Relaxed structures: HfZr7N8

A uniaxial stress strained HfZr7N8 along [100]. Positive strain is tensile. The atoms and the rest of the lattice relaxed, so that the only stress is the imposed one.

HfZr7N8 (I4/mmm), -1% uniaxial strain along [100], relaxed in PBE (Quantum ESPRESSO):
{"group": "Immm", "cell": {"a": 4.54, "b": 4.592, "c": 18.395}, "sites": [["Hf", "2a", 0, 0, 0], ["N", "2b", 0, 0.5, 0.5], ["N", "2d", 0, 0.5, 0], ["N", "4i", 0, 0, 0.1233], ["N", "4i", 0, 0, 0.3748], ["N", "4j", 0, 0.5, 0.25], ["Zr", "2c", 0, 0, 0.5], ["Zr", "4i", 0, 0, 0.2497], ["Zr", "4j", 0, 0.5, 0.1254], ["Zr", "4j", 0, 0.5, 0.3746]]}

HfZr7N8 (I4/mmm), +1% uniaxial strain along [100], relaxed in PBE (Quantum ESPRESSO):
{"group": "Immm", "cell": {"a": 4.58, "b": 4.632, "c": 18.33}, "sites": [["Hf", "2a", 0, 0, 0], ["N", "2b", 0, 0.5, 0.5], ["N", "2d", 0, 0.5, 0], ["N", "4i", 0, 0, 0.1233], ["N", "4i", 0, 0, 0.3749], ["N", "4j", 0, 0.5, 0.25], ["Zr", "2c", 0, 0, 0.5], ["Zr", "4i", 0, 0, 0.2498], ["Zr", "4j", 0, 0.5, 0.1253], ["Zr", "4j", 0, 0.5, 0.3746]]}

HfZr7N8 (I4/mmm), +2% uniaxial strain along [100], relaxed in PBE (Quantum ESPRESSO):
{"group": "Immm", "cell": {"a": 4.575, "b": 4.678, "c": 18.3}, "sites": [["Hf", "2a", 0, 0, 0], ["N", "2b", 0, 0.5, 0.5], ["N", "2d", 0, 0.5, 0], ["N", "4i", 0, 0, 0.1233], ["N", "4i", 0, 0, 0.3749], ["N", "4j", 0, 0.5, 0.25], ["Zr", "2c", 0, 0, 0.5], ["Zr", "4i", 0, 0, 0.2498], ["Zr", "4j", 0, 0.5, 0.1253], ["Zr", "4j", 0, 0.5, 0.3746]]}

HfZr7N8 (I4/mmm), +2% uniaxial strain along [100], other dimensions held, relaxed in PBE (Quantum ESPRESSO):
{"group": "Immm", "cell": {"a": 4.586, "b": 4.678, "c": 18.361}, "sites": [["Hf", "2a", 0, 0, 0], ["N", "2b", 0, 0.5, 0.5], ["N", "2d", 0, 0.5, 0], ["N", "4i", 0, 0, 0.1233], ["N", "4i", 0, 0, 0.3749], ["N", "4j", 0, 0.5, 0.25], ["Zr", "2c", 0, 0, 0.5], ["Zr", "4i", 0, 0, 0.2498], ["Zr", "4j", 0, 0.5, 0.1254], ["Zr", "4j", 0, 0.5, 0.3746]]}
